Relaxed structures: Sr2Ru2N3F3

In Sr2Ru2N3F3, every Sr atom was replaced by Ca, Ba or Pb. Each began in the structure of Sr2Ru2N3F3, and the atoms and the lattice relaxed within its symmetry.

Ca2Ru2N3F3 (Fmm2), held on the lattice of Sr2Ru2N3F3, relaxed in PBE (VASP):
{"group": "Fmm2", "cell": {"a": 7.683, "b": 13.255, "c": 7.267}, "sites": [["Ca", "8c", 0, 0.157, 0.4536], ["F", "4a", 0, 0, 0.7534], ["F", "8b", 0.25, 0.25, 0.4483], ["N", "4a", 0, 0, 0.1496], ["N", "8d", 0.1978, 0, 0.4514], ["Ru", "8d", 0.2233, 0, 0.1953]]}
